Relaxed structures: Sr5Bi3

A uniaxial stress strained Sr5Bi3 along [11-20]. Positive strain is tensile. The atoms and the rest of the lattice relaxed, so that the only stress is the imposed one.

Sr5Bi3 (P63/mcm), -0.75% uniaxial strain along [11-20], relaxed in PBEsol (VASP):
{"group": "Cmcm", "cell": {"a": 16.724, "b": 9.568, "c": 7.425}, "sites": [["Bi", "4c", 0, 0.3913, 0.25], ["Bi", "8g", 0.1956, 0.196, 0.75], ["Sr", "4c", 0, 0.2528, 0.75], ["Sr", "8e", 0.1667, 0.5, 0], ["Sr", "8g", 0.1267, 0.1267, 0.25]]}

Sr5Bi3 (P63/mcm), +0.75% uniaxial strain along [11-20], relaxed in PBEsol (VASP):
{"group": "Cmcm", "cell": {"a": 16.674, "b": 9.713, "c": 7.394}, "sites": [["Bi", "4c", 0, 0.3907, 0.75], ["Bi", "8g", 0.1954, 0.195, 0.25], ["Sr", "4c", 0, 0.2542, 0.25], ["Sr", "8e", 0.1666, 0.5, 0], ["Sr", "8g", 0.1268, 0.1269, 0.75]]}

Sr5Bi3 (P63/mcm), +1.5% uniaxial strain along [11-20], relaxed in PBEsol (VASP):
{"group": "Cmcm", "cell": {"a": 16.649, "b": 9.785, "c": 7.379}, "sites": [["Bi", "4c", 0, 0.3904, 0.75], ["Bi", "8g", 0.1953, 0.1944, 0.25], ["Sr", "4c", 0, 0.2549, 0.25], ["Sr", "8e", 0.1665, 0.5, 0], ["Sr", "8g", 0.1269, 0.127, 0.75]]}

Sr5Bi3 (P63/mcm), +1.5% uniaxial strain along [11-20], other dimensions held, relaxed in PBEsol (VASP):
{"group": "Cmcm", "cell": {"a": 16.698, "b": 9.785, "c": 7.409}, "sites": [["Bi", "4c", 0, 0.3904, 0.75], ["Bi", "8g", 0.1953, 0.1945, 0.25], ["Sr", "4c", 0, 0.2549, 0.25], ["Sr", "8e", 0.1665, 0.5, 0], ["Sr", "8g", 0.127, 0.1271, 0.75]]}
